Relaxed structures: Ge

One point defect at a time was put into pure Ge: Ge vacancy (site 2 of 2); H interstitial. The perfect cell has 32 atoms. Its lattice was held, and the atoms relaxed.

A neutral H interstitial in Ge (P63/mmc), 32-atom cell, relaxed in PBE (GPAW):
33
Lattice="-4.0725 7.0537 0 -4.0725 -7.0537 0 0 0 13.342" pbc="T T T"
Ge -4.072 -0.047 1.243
Ge -6.104 3.488 1.279
Ge -2.041 3.488 1.279
Ge -4.072 7.02 1.26
Ge -4.072 -4.739 2.079
Ge -6.111 -1.21 2.075
Ge -2.034 -1.21 2.075
Ge -4.072 2.308 2.065
Ge -4.072 -4.735 4.595
Ge -6.118 -1.195 4.593
Ge -2.027 -1.195 4.593
Ge -4.072 2.358 4.568
Ge -4.072 0.004 5.349
Ge -6.116 3.506 5.404
Ge -2.029 3.506 5.404
Ge -4.072 7.031 5.42
Ge -4.072 0.358 7.793
Ge -6.052 3.477 7.886
Ge -2.093 3.477 7.886
Ge -4.072 7.009 7.896
H -4.072 -1.203 8.403
Ge -6.171 1.177 8.789
Ge -1.974 1.177 8.789
Ge -4.072 4.684 8.792
Ge -4.072 -2.805 8.915
Ge -6.11 1.13 11.299
Ge -2.035 1.13 11.299
Ge -4.072 4.666 11.311
Ge -4.072 -2.456 11.382
Ge -4.072 -0.063 12.089
Ge -6.083 3.465 12.148
Ge -2.062 3.465 12.148
Ge -4.072 7.015 12.119
